Relaxed structures: AgAlO2

The outermost plane of Ag on both faces of a (100) film of AgAlO2 was replaced by Na, Cu or Au. The film has 32 atoms in its cell. They relaxed, at the in-plane lattice that an earlier step gave it.

A (100) film of AgAlO2, about 11 Å thick, relaxed in PBEsol:
32
Lattice="6.896 0 0 0 5.4473 0 0 0 22.1925" pbc="T T F"
O 4.499 5.104 6.428
O 0.447 4.521 6.792
Ag 2.487 5.209 6.814
Ag 4.355 2.943 6.902
O 6.313 1.761 7.055
Al 0.699 2.872 7.201
Al 5.932 0.049 7.296
O 2.215 2.314 7.774
O 5.801 5.133 9.059
Al 2.676 2.718 9.445
Ag 6.038 2.814 9.608
O 3.016 4.436 9.615
Ag 1.019 5.396 9.848
O 4.053 1.742 9.929
Al 4.372 0.008 10.064
O 1.247 2.328 10.426
O 4.695 5.051 11.766
Al 0.924 2.732 12.129
Ag 4.467 2.672 12.345
O 0.605 4.465 12.263
Ag 2.59 0.091 12.585
O 6.464 1.712 12.577
Al 6.124 5.442 12.747
O 2.353 2.41 13.134
O 5.663 5.037 14.419
Al 2.484 2.773 14.897
Al 4.147 0.148 14.992
O 2.865 4.485 15.138
Ag 0.907 0.22 15.29
O 3.895 1.797 15.401
Ag 5.935 2.485 15.379
O 1.051 2.381 15.764

A (100) film of AgAlO2, about 11 Å thick, relaxed in r2SCAN:
32
Lattice="6.896 0 0 0 5.4473 0 0 0 22.1925" pbc="T T F"
O 4.542 5.082 6.355
Ag 4.286 2.872 6.727
O 0.454 4.505 6.786
Ag 2.515 5.247 6.753
O 6.325 1.75 7.044
Al 0.698 2.859 7.149
Al 5.94 0.039 7.253
O 2.185 2.339 7.791
O 5.781 5.127 9.004
Al 2.671 2.737 9.448
Ag 6.054 2.788 9.642
O 3.026 4.444 9.594
O 4.035 1.739 9.893
Ag 0.996 5.437 9.872
Al 4.378 0.017 10.02
O 1.282 2.367 10.475
O 4.73 5.09 11.718
Al 0.93 2.741 12.173
Ag 4.444 2.713 12.321
O 0.587 4.463 12.299
Ag 2.606 0.064 12.551
O 6.474 1.72 12.598
Al 6.119 0.013 12.744
O 2.333 2.403 13.188
O 5.633 5.063 14.402
Al 2.492 2.763 14.939
Al 4.146 0.136 15.044
O 2.877 4.473 15.149
O 3.902 1.782 15.406
Ag 5.963 2.523 15.44
Ag 0.838 0.148 15.466
O 1.094 2.358 15.837

A (100) film of AgAlO2, about 11 Å thick, with Na for the outermost Ag, relaxed in PBEsol:
32
Lattice="6.896 0 0 0 5.4473 0 0 0 22.335" pbc="T T F"
Na 4.316 2.744 6.526
O 4.482 4.966 6.629
O 0.499 4.497 6.953
O 6.301 1.723 7.201
Al 0.668 2.851 7.325
Na 2.524 0.002 7.365
Al 5.934 5.422 7.384
O 2.253 2.356 7.788
O 5.84 5.108 9.196
Al 2.671 2.764 9.471
O 3.004 4.493 9.619
Ag 6.029 2.811 9.668
O 4.032 1.746 9.924
Ag 0.982 0.008 10.141
Al 4.384 0.02 10.132
O 1.249 2.391 10.48
O 4.697 5.115 11.855
Al 0.936 2.743 12.203
Ag 4.43 2.732 12.194
O 0.584 4.469 12.411
Ag 2.581 0.088 12.667
O 6.452 1.769 12.716
Al 6.119 0.04 12.864
O 2.392 2.384 13.139
O 5.701 5.08 14.547
Al 4.116 0.128 15.01
Al 2.486 2.698 14.951
Na 5.972 2.725 14.97
O 2.853 4.447 15.134
O 3.947 1.773 15.382
O 1.034 2.242 15.706
Na 0.868 0.021 15.809

A (100) film of AgAlO2, about 11 Å thick, with Na for the outermost Ag, relaxed in r2SCAN:
32
Lattice="6.896 0 0 0 5.4473 0 0 0 22.335" pbc="T T F"
Na 4.319 2.733 6.511
O 4.49 4.964 6.608
O 0.494 4.486 6.96
O 6.32 1.716 7.175
Al 0.682 2.839 7.269
Na 2.535 5.433 7.375
Al 5.932 5.422 7.366
O 2.243 2.356 7.79
O 5.82 5.132 9.167
Al 2.665 2.768 9.469
O 3.022 4.483 9.615
Ag 6.024 2.801 9.658
O 4.004 1.74 9.926
Ag 0.973 0.025 10.123
Al 4.383 0.028 10.119
O 1.263 2.422 10.499
O 4.711 5.146 11.836
Ag 4.421 2.749 12.212
Al 0.935 2.752 12.216
O 0.556 4.464 12.409
Ag 2.576 0.077 12.677
O 6.47 1.759 12.72
Al 6.113 0.044 12.866
O 2.372 2.408 13.168
O 5.691 5.08 14.545
Al 2.484 2.698 14.969
Na 5.983 2.71 14.96
Al 4.13 0.115 15.066
O 2.872 4.439 15.16
O 3.942 1.762 15.375
O 1.042 2.24 15.727
Na 0.871 0.009 15.824

A (100) film of AgAlO2, about 11 Å thick, with Cu for the outermost Ag, relaxed in PBEsol:
32
Lattice="6.896 0 0 0 5.4473 0 0 0 22.335" pbc="T T F"
O 4.37 4.786 6.825
O 6.193 1.683 6.915
O 0.556 4.535 6.946
Cu 4.902 3.045 7.013
Cu 2.504 4.839 7.062
Al 0.601 2.812 7.279
Al 5.925 5.425 7.42
O 2.094 2.254 7.864
O 5.838 5.286 9.194
Al 2.611 2.785 9.47
Ag 5.988 2.906 9.646
O 3.01 4.5 9.613
O 3.997 1.827 9.976
Ag 1.065 0.103 10.059
Al 4.336 0.098 10.116
O 1.179 2.465 10.499
O 4.627 5.188 11.836
Al 0.888 2.822 12.219
Ag 4.513 2.827 12.276
O 0.549 4.55 12.359
Ag 2.54 0.182 12.689
O 6.458 1.776 12.722
Al 6.059 0.061 12.865
O 2.39 2.563 13.141
O 5.542 4.978 14.471
Al 2.477 2.701 14.915
Al 4.049 0.088 15.056
Cu 1.454 0.321 15.322
Cu 5.952 2.115 15.273
O 4.004 1.811 15.389
O 2.745 4.407 15.42
O 0.922 2.062 15.51

A (100) film of AgAlO2, about 11 Å thick, with Cu for the outermost Ag, relaxed in r2SCAN:
32
Lattice="6.896 0 0 0 5.4473 0 0 0 22.335" pbc="T T F"
O 4.38 4.805 6.731
O 6.206 1.692 6.882
Cu 4.882 3.043 6.899
O 0.537 4.522 6.895
Cu 2.506 4.855 6.943
Al 0.613 2.81 7.202
Al 5.916 5.433 7.35
O 2.048 2.272 7.897
O 5.817 5.277 9.113
Al 2.613 2.789 9.484
O 3.028 4.493 9.6
Ag 6.013 2.879 9.688
O 3.993 1.816 9.947
Ag 1.037 0.092 10.017
Al 4.35 0.097 10.07
O 1.23 2.474 10.558
O 4.678 5.198 11.777
Al 0.902 2.821 12.265
Ag 4.485 2.816 12.318
O 0.545 4.539 12.388
Ag 2.565 0.156 12.647
O 6.476 1.769 12.735
Al 6.061 0.065 12.851
O 2.369 2.553 13.222
O 5.496 4.995 14.438
Al 2.468 2.709 14.985
Al 4.061 0.086 15.133
Cu 1.434 0.319 15.436
O 3.985 1.799 15.44
Cu 5.954 2.132 15.392
O 2.758 4.415 15.453
O 0.932 2.082 15.604

A (100) film of AgAlO2, about 11 Å thick, with Au for the outermost Ag, relaxed in PBEsol:
32
Lattice="6.896 0 0 0 5.4473 0 0 0 22.335" pbc="T T F"
O 4.38 5.043 6.114
Au 4.904 3.075 6.261
Au 2.428 4.855 6.419
O 6.328 1.601 6.503
O 0.448 4.438 6.617
Al 5.872 5.424 7.036
Al 0.593 2.762 7.115
O 1.819 2.219 8.126
O 5.737 5.264 8.778
Ag 0.95 0.053 9.48
Al 2.638 2.862 9.555
O 2.974 4.604 9.566
O 4.123 1.926 9.788
Al 4.391 0.166 9.88
Ag 6.202 2.533 10.032
O 1.381 2.523 10.778
O 4.829 5.246 11.557
Ag 2.754 5.257 12.303
Al 0.943 2.89 12.455
O 0.675 4.65 12.547
Al 6.086 0.139 12.78
O 6.422 1.88 12.769
Ag 4.398 2.777 12.855
O 2.289 2.54 13.557
O 5.267 4.943 14.209
Al 4.041 0.039 15.22
Al 2.424 2.7 15.299
O 3.896 1.714 15.718
O 2.88 4.324 15.832
Au 5.876 2.132 15.916
Au 1.456 0.351 16.074
O 0.932 2.319 16.221

A (100) film of AgAlO2, about 11 Å thick, with Au for the outermost Ag, relaxed in r2SCAN:
32
Lattice="6.896 0 0 0 5.4473 0 0 0 22.335" pbc="T T F"
O 4.409 5.054 6.074
Au 4.891 3.054 6.193
Au 2.444 4.866 6.372
O 6.361 1.597 6.478
O 0.451 4.426 6.604
Al 5.889 5.428 7.003
Al 0.625 2.754 7.057
O 1.757 2.247 8.168
O 5.723 5.264 8.732
Ag 0.932 0.09 9.579
Al 2.628 2.848 9.577
O 2.982 4.575 9.559
Al 4.391 0.145 9.844
O 4.09 1.891 9.784
Ag 6.174 2.608 10.06
O 1.421 2.501 10.832
O 4.869 5.224 11.503
Ag 2.726 5.331 12.275
Al 0.943 2.868 12.491
O 0.642 4.615 12.551
Al 6.076 0.124 12.758
O 6.43 1.851 12.776
Ag 4.38 2.813 12.756
O 2.275 2.54 13.603
O 5.205 4.971 14.167
Al 4.073 0.03 15.278
Al 2.441 2.704 15.332
O 3.899 1.703 15.731
O 2.913 4.321 15.857
Au 5.892 2.143 15.963
Au 1.443 0.331 16.142
O 0.961 2.331 16.261
